Relaxed structures: In4AlN5

A uniaxial stress strained In4AlN5 along [010]. Positive strain is tensile. Indices refer to the conventional cell of the ordered crystal (Imm2). On the cubic axes of the simpler crystal in which Al and In aren't told apart, [010] is of the type <110>. The atoms and the rest of the lattice relaxed, so that the only stress is the imposed one.

In4AlN5 (Imm2), relaxed in HSE06:
{"group": "Imm2", "cell": {"a": 3.422, "b": 17.249, "c": 4.849}, "sites": [["Al", "2a", 0, 0, 0.0064], ["In", "4d", 0, 0.1962, 0.9999], ["In", "4d", 0, 0.4056, 0.0014], ["N", "2b", 0, 0.5, 0.301], ["N", "4d", 0, 0.0895, 0.2331], ["N", "4d", 0, 0.3007, 0.237]]}

In4AlN5 (Imm2), -1.2% uniaxial strain along [010], relaxed in r2SCAN:
{"group": "Imm2", "cell": {"a": 3.424, "b": 17.097, "c": 4.905}, "sites": [["Al", "2a", 0, 0, 0.0056], ["In", "4d", 0, 0.1961, 0.9991], ["In", "4d", 0, 0.4057, 0.0005], ["N", "2b", 0, 0.5, 0.3029], ["N", "4d", 0, 0.0891, 0.2334], ["N", "4d", 0, 0.3006, 0.2378]]}

In4AlN5 (Imm2), -1.2% uniaxial strain along [010], relaxed in PBEsol:
{"group": "Imm2", "cell": {"a": 3.42, "b": 17.06, "c": 4.894}, "sites": [["Al", "2a", 0, 0, 0.0046], ["In", "4d", 0, 0.1961, 0.9991], ["In", "4d", 0, 0.4056, 0.0003], ["N", "2b", 0, 0.5, 0.3022], ["N", "4d", 0, 0.0894, 0.234], ["N", "4d", 0, 0.3006, 0.2382]]}

In4AlN5 (Imm2), -1.2% uniaxial strain along [010], relaxed in HSE06:
{"group": "Imm2", "cell": {"a": 3.418, "b": 17.042, "c": 4.891}, "sites": [["Al", "2a", 0, 0, 0.0063], ["In", "4d", 0, 0.1962, 0.9983], ["In", "4d", 0, 0.4056, 0.0004], ["N", "2b", 0, 0.5, 0.3015], ["N", "4d", 0, 0.0895, 0.2343], ["N", "4d", 0, 0.3005, 0.238]]}

In4AlN5 (Imm2), +1.2% uniaxial strain along [010], relaxed in r2SCAN:
{"group": "Imm2", "cell": {"a": 3.432, "b": 17.513, "c": 4.818}, "sites": [["Al", "2a", 0, 0, 0.0058], ["In", "4d", 0, 0.1961, 0.0022], ["In", "4d", 0, 0.4058, 0.0024], ["N", "2b", 0, 0.5, 0.3019], ["N", "4d", 0, 0.089, 0.2309], ["N", "4d", 0, 0.3008, 0.2356]]}

In4AlN5 (Imm2), +1.2% uniaxial strain along [010], relaxed in PBEsol:
{"group": "Imm2", "cell": {"a": 3.428, "b": 17.475, "c": 4.808}, "sites": [["Al", "2a", 0, 0, 0.0049], ["In", "4d", 0, 0.1962, 0.0023], ["In", "4d", 0, 0.4057, 0.0023], ["N", "2b", 0, 0.5, 0.3012], ["N", "4d", 0, 0.0893, 0.2314], ["N", "4d", 0, 0.3008, 0.2361]]}

In4AlN5 (Imm2), +1.2% uniaxial strain along [010], relaxed in HSE06:
{"group": "Imm2", "cell": {"a": 3.426, "b": 17.456, "c": 4.806}, "sites": [["Al", "2a", 0, 0, 0.0065], ["In", "4d", 0, 0.1962, 0.0013], ["In", "4d", 0, 0.4057, 0.0024], ["N", "2b", 0, 0.5, 0.3005], ["N", "4d", 0, 0.0894, 0.2319], ["N", "4d", 0, 0.3008, 0.2359]]}

In4AlN5 (Imm2), +2.4% uniaxial strain along [010], relaxed in r2SCAN:
{"group": "Imm2", "cell": {"a": 3.436, "b": 17.72, "c": 4.772}, "sites": [["Al", "2a", 0, 0, 0.0059], ["In", "4d", 0, 0.1961, 0.0037], ["In", "4d", 0, 0.4059, 0.0034], ["N", "2b", 0, 0.5, 0.3016], ["N", "4d", 0, 0.0889, 0.2297], ["N", "4d", 0, 0.3009, 0.2345]]}

In4AlN5 (Imm2), +2.4% uniaxial strain along [010], relaxed in PBEsol:
{"group": "Imm2", "cell": {"a": 3.433, "b": 17.682, "c": 4.762}, "sites": [["Al", "2a", 0, 0, 0.005], ["In", "4d", 0, 0.1962, 0.0038], ["In", "4d", 0, 0.4057, 0.0033], ["N", "2b", 0, 0.5, 0.3008], ["N", "4d", 0, 0.0892, 0.2301], ["N", "4d", 0, 0.3009, 0.2349]]}

In4AlN5 (Imm2), +2.4% uniaxial strain along [010], relaxed in HSE06:
{"group": "Imm2", "cell": {"a": 3.431, "b": 17.663, "c": 4.761}, "sites": [["Al", "2a", 0, 0, 0.0067], ["In", "4d", 0, 0.1962, 0.0027], ["In", "4d", 0, 0.4058, 0.0033], ["N", "2b", 0, 0.5, 0.3002], ["N", "4d", 0, 0.0893, 0.2307], ["N", "4d", 0, 0.3009, 0.2348]]}

In4AlN5 (Imm2), +2.4% uniaxial strain along [010], other dimensions held, relaxed in r2SCAN:
{"group": "Imm2", "cell": {"a": 3.427, "b": 17.72, "c": 4.862}, "sites": [["Al", "2a", 0, 0, 0.9934], ["In", "4d", 0, 0.1962, 0.9969], ["In", "4d", 0, 0.4057, 0.9965], ["N", "2b", 0, 0.5, 0.6995], ["N", "4d", 0, 0.0889, 0.77], ["N", "4d", 0, 0.3008, 0.7651]]}

In4AlN5 (Imm2), +2.4% uniaxial strain along [010], other dimensions held, relaxed in PBEsol:
{"group": "Imm2", "cell": {"a": 3.424, "b": 17.682, "c": 4.852}, "sites": [["Al", "2a", 0, 0, 0.0058], ["In", "4d", 0, 0.1962, 0.0032], ["In", "4d", 0, 0.4056, 0.0034], ["N", "2b", 0, 0.5, 0.2997], ["N", "4d", 0, 0.0893, 0.2305], ["N", "4d", 0, 0.3008, 0.2353]]}

In4AlN5 (Imm2), +2.4% uniaxial strain along [010], other dimensions held, relaxed in HSE06:
{"group": "Imm2", "cell": {"a": 3.422, "b": 17.663, "c": 4.849}, "sites": [["Al", "2a", 0, 0, 0.0073], ["In", "4d", 0, 0.1963, 0.0022], ["In", "4d", 0, 0.4057, 0.0034], ["N", "2b", 0, 0.5, 0.2991], ["N", "4d", 0, 0.0894, 0.231], ["N", "4d", 0, 0.3008, 0.2352]]}
